Hexagonal Zr3Ti2Ge3 from first principles

Zr3Ti2Ge3 was derived from Hf3Ti2Ge3 (P63/mcm; itself made from Zr3Ti2Si3 by substitution) by replacing Hf by Zr.

Structure relaxed by PBEsol in the program Quantum ESPRESSO. Relaxed separately: the machine-learned potential PET-OMat-S.

Computing times, on virtual CPUs of a shared server
Method | k-points | One run
PBEsol (Quantum ESPRESSO) | 5×5×6 | 3.2 min on 8 CPUs
revTPSS (VASP) | 5×5×6 | not given
PET-OMat-S | n/a | under 1 s on 1 CPU
One run is the wall time to compute the 16-atom cell from scratch, at fixed geometry with those k-points, plus any analysis of its bands, orbitals and charges, which differs between methods.

The density of states is a broadened average over interpolated bands, and can be 20% or more from the value at the Fermi level itself.

The crystal is hexagonal (P63/mcm). Its primitive cell in POSCAR format:
Zr3Ti2Ge3
1.0
7.8155 0 0
-3.9077 6.7684 0
0 0 5.3338
Ti Ge Zr
4 6 6
Direct
0.3333 0.6667 0.5
0.6667 0.3333 0.5
0.6667 0.3333 0
0.3333 0.6667 0
0.3972 0 0.25
0 0.3972 0.25
0.6028 0.6028 0.25
0.6028 0 0.75
0 0.6028 0.75
0.3972 0.3972 0.75
0.7495 0 0.25
0 0.7495 0.25
0.2505 0.2505 0.25
0.2505 0 0.75
0 0.2505 0.75
0.7495 0.7495 0.75

At 0 K, PET-OMat-S finds no imaginary vibration in a supercell of 32 atoms.

Method | Formation energy (eV/atom) | Volume per atom (Å³) | Bulk modulus (GPa) | Density of states within 0.4 eV of E_F (states/eV per atom)
PBEsol | −0.885 | 17.63 | n/a | 0.59
PET-OMat-S | −0.807 | 18.27 | 122 | n/a

It has no band gap in PBEsol, and the states at the Fermi level are mainly Ti d and Zr d.